Crystal record: Li3InCo2O6 (C2/m)

This crystal was derived from NaCoO2 (R-3m) by replacing Na by Li, then replacing 33.3% of the Co by In in an ordered pattern.

How was it computed?
The geometry is from PBEsol (VASP, 520 eV cutoff) under symmetry constraints. Single-point runs followed with the hybrid HSE06 (our DFT code). Values from PBE+U (our DFT code; an effective U of 5 eV on Co d (orthogonalised atomic orbitals)) follow a separate relaxation.

Computing times, on virtual CPUs of a shared Intel Xeon (Granite Rapids) server
Method | k-points | One run
PBEsol (VASP) | 6×6×5 | not given
PBE+U (our DFT code) | 6×6×5 | 41 s on 1 CPU
r2SCAN (our DFT code) | 6×6×5 | 69 s on 1 CPU
HSE06 (our DFT code) | 3×3×3 | 81 s on 1 CPU
One run is the wall time to compute the 12-atom cell from scratch, at fixed geometry with those k-points, plus any analysis of its bands, orbitals and charges, which differs between methods.

The properties listed below are for a state with no moment on Co. In PBEsol, the conduction edge lies off the points of symmetry and was only roughly located, which at times puts the electron mass 10% or more off. In PBE+U, the valence edge lies off the points of symmetry and was only roughly located, which at times puts the hole mass 10% or more off.

Where are the atoms?
data_Li3InCo2O6
_symmetry_space_group_name_H-M 'C2/m'
_symmetry_Int_Tables_number 12
_cell_length_a 5.075
_cell_length_b 8.84
_cell_length_c 5.032
_cell_angle_alpha 90
_cell_angle_beta 108.63
_cell_angle_gamma 90
loop_
_atom_site_label
_atom_site_fract_x
_atom_site_fract_y
_atom_site_fract_z
O1 0.2478 0.318 0.2765
O2 0.2932 0 0.2739
Li1 0 0.1815 0
Li2 0 0.5 0
In1 0 0 0.5
Co1 0 0.3336 0.5

What does the calculation predict?
Band gap (eV): PBEsol gives 0.93, HSE06 gives 4.18, PBE+U gives 2.61
Formation energy (eV/atom): PBEsol gives −1.599
Volume per atom (Å³): PBEsol gives 8.91, PBE+U gives 9.30
Bulk modulus (GPa): PBEsol gives 128
Harmonic-mean electron mass (m_e): PBEsol gives 1.746, PBE+U gives 1.906
Harmonic-mean hole mass (m_e): PBE+U gives 1.73

In PBEsol the gap is indirect; the valence edge is mainly Co d and O p; the conduction edge is mainly Co d.

What is known of its stability?
At 0 K, PBEsol finds no imaginary vibration at the zone centre. Its PBEsol energy of mixing from LiCoO2 and LiInO2 in the R-3m structure is +62 meV/atom.